Computed properties of Cs4TlAs3 (Pmm2)

Cs4TlAs3 was built from Cs4TlBi3 (Pmm2) by replacing Bi by As.

The geometry is from r2SCAN (VASP, 450 eV cutoff) under symmetry constraints. Values from PBEsol (VASP) and the machine-learned potential PET-MAD-S 1.6 follow a separate relaxation.

Computing times, on virtual CPUs of a shared Intel Xeon server
Method | k-points | One run
r2SCAN (VASP) | 8×7×3 | not given
r2SCAN (GPAW) | 8×7×3 | 3.2 min on 8 CPUs
PBEsol (VASP) | 8×7×3 | not given
HSE06 (VASP) | 5×4×2 | not given
PET-MAD-S 1.6 | n/a | under 1 s on 1 CPU
One run is the wall time to compute the 8-atom cell from scratch, at fixed geometry with those k-points, plus any analysis of its bands, orbitals and charges, which differs between methods.

The density of states is a broadened average over interpolated bands, and can be 20% or more from the value at the Fermi level itself.

Property | r2SCAN | PBEsol | PET-MAD-S 1.6
Formation energy (eV/atom) | −0.483 | −0.355 | −0.495
Volume per atom (Å³) | 42.07 | 40.00 | 40.96
Bulk modulus (GPa) | n/a | n/a | 17
Density of states at E_F (states/eV per atom) | 0.37 | 0.42 | n/a

It has no band gap in r2SCAN, and the states at the Fermi level are mainly As p.

At 0 K, PET-MAD-S 1.6 finds no imaginary vibration in a supercell of 64 atoms.

The crystal is orthorhombic (Pmm2). Its primitive cell in fractional coordinates:
a, b, c = 4.421, 5.655, 13.462 Å; α, β, γ = 90°, 90°, 90°
Cs 0 0 0.0023
Cs 0 0.5 0.4689
Cs 0.5 0 0.2734
Cs 0.5 0.5 0.785
Tl 0 0 0.6874
As 0 0.5 0.1784
As 0.5 0 0.5615
As 0.5 0.5 0.086